Relaxed structures: SbBN2

In SbBN2, every Sb atom was replaced by Sc or In. Each began in the structure of SbBN2, and the atoms and the lattice relaxed within its symmetry.

SbBN2 (R3), unstable to distortion according to a learned potential, relaxed in r2SCAN+D3(BJ) (VASP):
{"group": "R3", "cell": {"a": 4.784, "c": 28.343}, "sites": [["B", "3a", 0, 0, 0.0832], ["B", "3a", 0, 0, 0.2429], ["B", "3a", 0, 0, 0.5761], ["N", "9b", 0.0003, 0.6125, 0.9116], ["N", "9b", 0.0014, 0.2984, 0.0833], ["Sb", "3a", 0, 0, 0.4558], ["Sb", "3a", 0, 0, 0.7116], ["Sb", "3a", 0, 0, 0.9457]]}

ScBN2 (R3), unstable to distortion according to a learned potential, relaxed in r2SCAN+D3(BJ) (VASP):
{"group": "R3", "cell": {"a": 4.956, "c": 19.718}, "sites": [["B", "3a", 0, 0, 0.0802], ["B", "3a", 0, 0, 0.2519], ["B", "3a", 0, 0, 0.5824], ["N", "9b", 0.0235, 0.2964, 0.0703], ["N", "9b", 0.0777, 0.7414, 0.2529], ["Sc", "3a", 0, 0, 0.4549], ["Sc", "3a", 0, 0, 0.703], ["Sc", "3a", 0, 0, 0.9579]]}

InBN2 (R3), unstable to distortion according to a learned potential, relaxed in r2SCAN+D3(BJ) (VASP):
{"group": "R3", "cell": {"a": 5.11, "c": 19.47}, "sites": [["B", "3a", 0, 0, 0.4162], ["B", "3a", 0, 0, 0.7495], ["B", "3a", 0, 0, 0.9218], ["In", "3a", 0, 0, 0.0535], ["In", "3a", 0, 0, 0.2797], ["In", "3a", 0, 0, 0.5466], ["N", "9b", 0.0011, 0.5888, 0.0821], ["N", "9b", 0.072, 0.3795, 0.5955]]}
